Zr3Ag5 (P4/mmm)

The starting structure is a calculated one from the Alexandria database (agm005534996).

Our DFT code relaxed the cell in r2SCAN, with our DFT code's soft PAW datasets, plane waves to 500 eV, Gaussian smearing of 0.1 eV. That geometry also served for the hybrid HSE06 (our DFT code). A copy was also relaxed with PBEsol (our DFT code) and the machine-learned potential PET-MAD-S 1.6.

Computing times, on virtual CPUs of a shared AMD EPYC server
Method | k-points | One run
r2SCAN (our DFT code) | 12×12×3 | 77 s on 1 CPU
r2SCAN (VASP) | 12×12×3 | not given
PBEsol (our DFT code) | 12×12×3 | 45 s on 1 CPU
HSE06 (our DFT code) | 11×11×3 | 42 s on 8 CPUs
HISS (our DFT code) | 11×11×3 | 75 s on 8 CPUs
PET-MAD-S 1.6 | n/a | under 1 s on 1 CPU
One run is the wall time to compute the 8-atom cell from scratch, at fixed geometry with those k-points, plus any analysis of its bands, orbitals and charges, which differs between methods.

HSE06 tends to make a metal's bands too wide and its moments too large, so a GGA is often nearer to measurement. The density of states is a broadened average over interpolated bands, and can be 20% or more from the value at the Fermi level itself.

The crystal is tetragonal, P4/mmm (No. 123), with a = 3.361 Å, c = 13.795 Å. Its sites are Zr 1a (0, 0, 0), 2h (1/2, 1/2, 0.1463); Ag 1b (0, 0, 1/2), 2g (0, 0, 0.2753), 2h (1/2, 1/2, 0.3881).

At 0 K, PBEsol finds no imaginary vibration at the zone centre, though PET-MAD-S 1.6 finds almost no stiffness against one strain.

Property | Method and value
Formation energy (eV/atom) | r2SCAN gives −0.026, PBEsol gives −0.042, PET-MAD-S 1.6 gives −0.012
Volume per atom (Å³) | r2SCAN gives 19.48, PBEsol gives 18.73, PET-MAD-S 1.6 gives 19.56
Bulk modulus (GPa) | PBEsol gives 112
Density of states at E_F (states/eV per atom) | r2SCAN gives 0.53, HSE06 gives 0.44, PBEsol gives 0.53
Shear modulus (GPa) | PBEsol gives 38
Debye temperature from elasticity (K) | PBEsol gives 257
Highest phonon at Γ (cm⁻¹) | PBEsol gives 219, PET-MAD-S 1.6 gives 184

It has no band gap in r2SCAN, and the states at the Fermi level are mainly Zr d. It has none in HSE06 or HISS either.